Crystal record: TlKF2 (R-3m)

TlKF2 was modelled from RbKF2 (R-3m) by replacing Rb by Tl.

VASP relaxed the cell in HSE06, with PBE PAW potentials (F, K_sv, Tl_d), a 520 eV cutoff, Gaussian smearing of 0.02 eV, 25% exact exchange screened at 0.2 1/Å, and energies, forces and stresses corrected to twice the k-points along each axis by r2SCAN's change. A copy was also relaxed with r2SCAN (VASP) and the machine-learned potential PET-MAD-S 1.6.

Computing times, on virtual CPUs of a shared Intel Xeon server
Method | k-points | One run
HSE06 (VASP) | 5×5×5 | not given
r2SCAN (VASP) | 8×8×8 | not given
rSCAN (GPAW) | 8×8×8 | 6.1 min on 2 CPUs
SCAN+rVV10 (VASP) | 8×8×8 | not given
CAM-B3LYP (VASP) | 5×5×5 | not given
HSE06+BSE (VASP) | 6×6×6 | not given
PET-MAD-S 1.6 | n/a | under 1 s on 1 CPU
One run is the wall time to compute the 4-atom cell from scratch, at fixed geometry with those k-points, plus any analysis of its bands, orbitals and charges, which differs between methods. Semilocal runs correct the energies, forces and stresses of HSE06 (VASP) for a coarse k-mesh, and a single run's time leaves them out. The time of a method with +BSE in its name includes its semilocal bands and screening, but not the run whose gap it borrows.

Spin-orbit coupling is left out of the properties listed below, though the crystal holds Tl. The HSE06 k-mesh is coarse, which can put its gap about 0.05 eV off.

The crystal is trigonal (R-3m). Its primitive cell in extended XYZ format, in Å:
4
Lattice="1.9359 3.353 0 -1.9359 3.353 0 0 -2.2353 6.4551" pbc="T T T"
F 0 0 4.743
F 0 4.471 1.712
K 0 2.235 3.228
Tl 0 0 0

At 0 K, PBEsol in the program Quantum ESPRESSO finds no imaginary vibration at the zone centre, though PET-MAD-S 1.6 finds it unstable, with imaginary vibration in a supercell of 32 atoms (down to 34i cm⁻¹).

Band gap (eV): HSE06 gives 4.66, r2SCAN gives 3.88
Formation energy (eV/atom): HSE06 gives −2.257, r2SCAN gives −2.396, PET-MAD-S 1.6 gives −2.409
Volume per atom (Å³): HSE06 gives 20.95, r2SCAN gives 20.09, PET-MAD-S 1.6 gives 20.22
Bulk modulus (GPa): PET-MAD-S 1.6 gives 35
Harmonic-mean electron mass (m_e): r2SCAN gives 0.627

In HSE06 the gap is indirect. CAM-B3LYP typically makes a semiconductor's gap 2.5 eV too wide. The hybrid CAM-B3LYP in the program VASP disagrees on the band gap, giving 7.57 eV. LDA in the program GPAW disagrees on the volume per atom, giving 18.34 Å³. Excitons were added by the Bethe-Salpeter equation (HSE06+BSE, in VASP), on PBEsol bands moved rigidly to the gap of HSE06. In tests, such excitons' binding energies lay up to 35% above those of published calculations. The ions are held still. In a polar crystal their screening weakens the real binding, at times severalfold if it is well under 1 eV. The equation's k-mesh and limited bands can put its refractive index 5% off, or 10% near the absorption edge. HSE06's gap is often 1 to 3 eV too narrow in a wide-gap crystal, and about 1 eV in a thin film, which puts the excitons too low by as much, and an index up to 15% too high. In HSE06+BSE, the lowest direct exciton's binding energy is 1.09 eV, the lowest bright exciton's energy is 3.64 eV and the mean refractive index at 589 nm is 2.01. The binding energy counts from the smallest direct gap, and that exciton is bright.